Computed properties of AuSnAs (C2)

The starting structure is a calculated one, made by putting other elements into a structure from the Materials Project or the Crystallography Open Database and relaxing it with the learned potential PET-OMat.

How was it computed?
Our DFT code relaxed the cell in r2SCAN, with our DFT code's soft PAW datasets, plane waves to 500 eV, Gaussian smearing of 0.02 eV. That geometry also served for the hybrid HSE06 (our DFT code) and PBEsol+D3(BJ)+SOC (VASP). A copy was also relaxed with PBEsol (our DFT code).

Computing times, on virtual CPUs of a shared AMD EPYC server
Method | k-points | One run
r2SCAN (our DFT code) | 5×5×4 | 62 s on 1 CPU
r2SCAN (GPAW) | 5×5×4 | not given
PBEsol (our DFT code) | 5×5×4 | 38 s on 1 CPU
PBEsol+D3(BJ)+SOC (VASP) | 5×5×4 | not given
OFR2 (VASP) | 5×5×4 | not given
LAK (VASP) | 5×5×4 | not given
HSE06 (our DFT code) | 3×3×3 | 64 s on 1 CPU
HISS (our DFT code) | 3×3×3 | 72 s on 1 CPU
HSE06 (VASP) | 3×3×3 | not given
One run is the wall time to compute the 6-atom cell from scratch, at fixed geometry with those k-points, plus any analysis of its bands, orbitals and charges, which differs between methods. Semilocal runs correct the energies, forces and stresses of HSE06 (our DFT code), HISS (our DFT code) and HSE06 (VASP) for a coarse k-mesh, and a single run's time leaves them out.

The HSE06 k-mesh is coarse, which can put its gap about 0.1 eV off.

What does the calculation predict?
Property | Method and value
Band gap (eV) | r2SCAN gives 0.10, HSE06 gives 0.23, PBEsol gives 0.00, PBEsol+D3(BJ)+SOC gives 0.00
Formation energy (eV/atom) | r2SCAN gives −0.104, PBEsol gives −0.075
Volume per atom (Å³) | r2SCAN gives 25.20, PBEsol gives 24.18
Bulk modulus (GPa) | PBEsol gives 53
Shear modulus (GPa) | PBEsol gives 23
Debye temperature from elasticity (K) | PBEsol gives 185
Highest TO phonon at Γ (cm⁻¹) | PBEsol gives 235

What is known of its stability?
At 0 K, PBEsol finds no imaginary vibration at the zone centre.

Where are the atoms?
data_AuSnAs
_symmetry_space_group_name_H-M 'C2'
_symmetry_Int_Tables_number 5
_cell_length_a 7.836
_cell_length_b 6.534
_cell_length_c 6.646
_cell_angle_alpha 90
_cell_angle_beta 117.26
_cell_angle_gamma 90
loop_
_atom_site_label
_atom_site_fract_x
_atom_site_fract_y
_atom_site_fract_z
As1 0.1762 0.1405 0.5753
Sn1 0.2007 0.3743 0.0839
Au1 0.2541 0.4996 0.7363